Relaxed structures: MgCd3O4

A uniaxial stress strained MgCd3O4 along [110]. Positive strain is tensile. Indices refer to the conventional cell of the ordered crystal (P-43m). The atoms and the rest of the lattice relaxed, so that the only stress is the imposed one.

MgCd3O4 (P-43m), relaxed in HSE06 (our DFT code):
{"group": "P-43m", "cell": {"a": 4.94}, "sites": [["Cd", "3c", 0, 0.5, 0.5], ["Mg", "1a", 0, 0, 0], ["O", "4e", 0.2323, 0.2323, 0.2323]]}

MgCd3O4 (P-43m), relaxed in LDA (VASP):
{"group": "P-43m", "cell": {"a": 4.885}, "sites": [["Cd", "3c", 0, 0.5, 0.5], ["Mg", "1a", 0, 0, 0], ["O", "4e", 0.2317, 0.2317, 0.2317]]}

MgCd3O4 (P-43m), relaxed in HSE12 (our DFT code):
{"group": "P-43m", "cell": {"a": 4.927}, "sites": [["Cd", "3c", 0, 0.5, 0.5], ["Mg", "1a", 0, 0, 0], ["O", "4e", 0.2324, 0.2324, 0.2324]]}

MgCd3O4 (P-43m), -1.5% uniaxial strain along [110], relaxed in HSE06 (our DFT code):
{"group": "Cmm2", "cell": {"a": 6.881, "b": 6.972, "c": 5.005}, "sites": [["Cd", "2b", 0, 0.5, 0.0029], ["Cd", "4c", 0.25, 0.25, 0.5016], ["Mg", "2a", 0, 0, 0.0001], ["O", "4d", 0.2325, 0, 0.7659], ["O", "4e", 0, 0.2316, 0.231]]}

MgCd3O4 (P-43m), -1.5% uniaxial strain along [110], relaxed in PBEsol (our DFT code):
{"group": "Cmm2", "cell": {"a": 6.862, "b": 6.953, "c": 4.994}, "sites": [["Cd", "2b", 0, 0.5, 0.0032], ["Cd", "4c", 0.25, 0.25, 0.5016], ["Mg", "2a", 0, 0, 0], ["O", "4d", 0.2328, 0, 0.7656], ["O", "4e", 0, 0.2319, 0.2312]]}

MgCd3O4 (P-43m), -1.5% uniaxial strain along [110], relaxed in r2SCAN (our DFT code):
{"group": "Cmm2", "cell": {"a": 6.878, "b": 6.969, "c": 5.006}, "sites": [["Cd", "2b", 0, 0.5, 0.0033], ["Cd", "4c", 0.25, 0.25, 0.5016], ["Mg", "2a", 0, 0, 0.9999], ["O", "4d", 0.2318, 0, 0.7666], ["O", "4e", 0, 0.2308, 0.2302]]}

MgCd3O4 (P-43m), -1.5% uniaxial strain along [110], relaxed in HSE12 (our DFT code):
{"group": "Cmm2", "cell": {"a": 6.864, "b": 6.954, "c": 4.993}, "sites": [["Cd", "2b", 0, 0.5, 0.0028], ["Cd", "4c", 0.25, 0.25, 0.5015], ["Mg", "2a", 0, 0, 0.0001], ["O", "4d", 0.2326, 0, 0.7658], ["O", "4e", 0, 0.2318, 0.2312]]}

MgCd3O4 (P-43m), -0.75% uniaxial strain along [110], relaxed in HSE06 (our DFT code):
{"group": "Cmm2", "cell": {"a": 6.933, "b": 6.978, "c": 4.973}, "sites": [["Cd", "2b", 0, 0.5, 0.0014], ["Cd", "4c", 0.25, 0.25, 0.5008], ["Mg", "2a", 0, 0, 0], ["O", "4d", 0.2324, 0, 0.7668], ["O", "4e", 0, 0.2319, 0.2316]]}

MgCd3O4 (P-43m), -0.75% uniaxial strain along [110], relaxed in PBEsol (our DFT code):
{"group": "Cmm2", "cell": {"a": 6.914, "b": 6.96, "c": 4.96}, "sites": [["Cd", "2b", 0, 0.5, 0.0016], ["Cd", "4c", 0.25, 0.25, 0.5008], ["Mg", "2a", 0, 0, 0], ["O", "4d", 0.2327, 0, 0.7665], ["O", "4e", 0, 0.2322, 0.2319]]}

MgCd3O4 (P-43m), -0.75% uniaxial strain along [110], relaxed in r2SCAN (our DFT code):
{"group": "Cmm2", "cell": {"a": 6.931, "b": 6.976, "c": 4.973}, "sites": [["Cd", "2b", 0, 0.5, 0.0016], ["Cd", "4c", 0.25, 0.25, 0.5008], ["Mg", "2a", 0, 0, 0], ["O", "4d", 0.2316, 0, 0.7675], ["O", "4e", 0, 0.2311, 0.2308]]}

MgCd3O4 (P-43m), -0.75% uniaxial strain along [110], relaxed in HSE12 (our DFT code):
{"group": "Cmm2", "cell": {"a": 6.916, "b": 6.961, "c": 4.961}, "sites": [["Cd", "2b", 0, 0.5, 0.0014], ["Cd", "4c", 0.25, 0.25, 0.5008], ["Mg", "2a", 0, 0, 0], ["O", "4d", 0.2325, 0, 0.7667], ["O", "4e", 0, 0.2321, 0.2318]]}

MgCd3O4 (P-43m), +0.75% uniaxial strain along [110], relaxed in HSE06 (our DFT code):
{"group": "Cmm2", "cell": {"a": 6.994, "b": 7.038, "c": 4.905}, "sites": [["Cd", "2b", 0, 0.5, 0.0014], ["Cd", "4c", 0.25, 0.25, 0.5008], ["Mg", "2a", 0, 0, 0.0001], ["O", "4d", 0.2326, 0, 0.7671], ["O", "4e", 0, 0.2322, 0.2313]]}

MgCd3O4 (P-43m), +0.75% uniaxial strain along [110], relaxed in PBEsol (our DFT code):
{"group": "Cmm2", "cell": {"a": 6.974, "b": 7.019, "c": 4.891}, "sites": [["Cd", "2b", 0, 0.5, 0.0016], ["Cd", "4c", 0.25, 0.25, 0.5008], ["Mg", "2a", 0, 0, 0.0001], ["O", "4d", 0.2329, 0, 0.7668], ["O", "4e", 0, 0.2325, 0.2315]]}

MgCd3O4 (P-43m), +0.75% uniaxial strain along [110], relaxed in r2SCAN (our DFT code):
{"group": "Cmm2", "cell": {"a": 6.991, "b": 7.035, "c": 4.901}, "sites": [["Cd", "2b", 0, 0.5, 0.0016], ["Cd", "4c", 0.25, 0.25, 0.5008], ["Mg", "2a", 0, 0, 0], ["O", "4d", 0.2318, 0, 0.7679], ["O", "4e", 0, 0.2314, 0.2305]]}

MgCd3O4 (P-43m), +0.75% uniaxial strain along [110], relaxed in HSE12 (our DFT code):
{"group": "Cmm2", "cell": {"a": 6.977, "b": 7.021, "c": 4.892}, "sites": [["Cd", "2b", 0, 0.5, 0.0014], ["Cd", "4c", 0.25, 0.25, 0.5008], ["Mg", "2a", 0, 0, 0.0001], ["O", "4d", 0.2327, 0, 0.767], ["O", "4e", 0, 0.2323, 0.2315]]}

MgCd3O4 (P-43m), +1.5% uniaxial strain along [110], relaxed in HSE06 (our DFT code):
{"group": "Cmm2", "cell": {"a": 7.003, "b": 7.09, "c": 4.869}, "sites": [["Cd", "2b", 0, 0.5, 0.0028], ["Cd", "4c", 0.25, 0.25, 0.5016], ["Mg", "2a", 0, 0, 0.0002], ["O", "4d", 0.2328, 0, 0.7665], ["O", "4e", 0, 0.2322, 0.2304]]}

MgCd3O4 (P-43m), +1.5% uniaxial strain along [110], relaxed in PBEsol (our DFT code):
{"group": "Cmm2", "cell": {"a": 6.985, "b": 7.071, "c": 4.852}, "sites": [["Cd", "2b", 0, 0.5, 0.0031], ["Cd", "4c", 0.25, 0.25, 0.5017], ["Mg", "2a", 0, 0, 0.0001], ["O", "4d", 0.2332, 0, 0.7662], ["O", "4e", 0, 0.2324, 0.2306]]}

MgCd3O4 (P-43m), +1.5% uniaxial strain along [110], relaxed in r2SCAN (our DFT code):
{"group": "Cmm2", "cell": {"a": 7.002, "b": 7.088, "c": 4.862}, "sites": [["Cd", "2b", 0, 0.5, 0.0032], ["Cd", "4c", 0.25, 0.25, 0.5016], ["Mg", "2a", 0, 0, 0], ["O", "4d", 0.2322, 0, 0.7673], ["O", "4e", 0, 0.2313, 0.2295]]}

MgCd3O4 (P-43m), +1.5% uniaxial strain along [110], relaxed in LDA (VASP):
{"group": "Cmm2", "cell": {"a": 6.927, "b": 7.012, "c": 4.809}, "sites": [["Cd", "2b", 0, 0.5, 0.0032], ["Cd", "4c", 0.25, 0.25, 0.5017], ["Mg", "2a", 0, 0, 0.0001], ["O", "4d", 0.2323, 0, 0.767], ["O", "4e", 0, 0.2316, 0.2297]]}

MgCd3O4 (P-43m), +1.5% uniaxial strain along [110], relaxed in HSE12 (our DFT code):
{"group": "Cmm2", "cell": {"a": 6.987, "b": 7.073, "c": 4.856}, "sites": [["Cd", "2b", 0, 0.5, 0.0027], ["Cd", "4c", 0.25, 0.25, 0.5016], ["Mg", "2a", 0, 0, 0.0002], ["O", "4d", 0.233, 0, 0.7664], ["O", "4e", 0, 0.2323, 0.2306]]}

MgCd3O4 (P-43m), +1.5% uniaxial strain along [110], other dimensions held, relaxed in HSE06 (our DFT code):
{"group": "Cmm2", "cell": {"a": 6.986, "b": 7.09, "c": 4.94}, "sites": [["Cd", "2b", 0, 0.5, 0.0031], ["Cd", "4c", 0.25, 0.25, 0.5018], ["Mg", "2a", 0, 0, 0.0002], ["O", "4d", 0.2329, 0, 0.7659], ["O", "4e", 0, 0.2321, 0.2306]]}

MgCd3O4 (P-43m), +1.5% uniaxial strain along [110], other dimensions held, relaxed in PBEsol (our DFT code):
{"group": "Cmm2", "cell": {"a": 6.967, "b": 7.071, "c": 4.926}, "sites": [["Cd", "2b", 0, 0.5, 0.0034], ["Cd", "4c", 0.25, 0.25, 0.5019], ["Mg", "2a", 0, 0, 0.0002], ["O", "4d", 0.2333, 0, 0.7655], ["O", "4e", 0, 0.2324, 0.2308]]}

MgCd3O4 (P-43m), +1.5% uniaxial strain along [110], other dimensions held, relaxed in r2SCAN (our DFT code):
{"group": "Cmm2", "cell": {"a": 6.983, "b": 7.088, "c": 4.938}, "sites": [["Cd", "2b", 0, 0.5, 0.0036], ["Cd", "4c", 0.25, 0.25, 0.5019], ["Mg", "2a", 0, 0, 0.0001], ["O", "4d", 0.2323, 0, 0.7666], ["O", "4e", 0, 0.2313, 0.2297]]}

MgCd3O4 (P-43m), +1.5% uniaxial strain along [110], other dimensions held, relaxed in HSE12 (our DFT code):
{"group": "Cmm2", "cell": {"a": 6.968, "b": 7.073, "c": 4.927}, "sites": [["Cd", "2b", 0, 0.5, 0.0031], ["Cd", "4c", 0.25, 0.25, 0.5018], ["Mg", "2a", 0, 0, 0.0002], ["O", "4d", 0.2331, 0, 0.7658], ["O", "4e", 0, 0.2323, 0.2308]]}
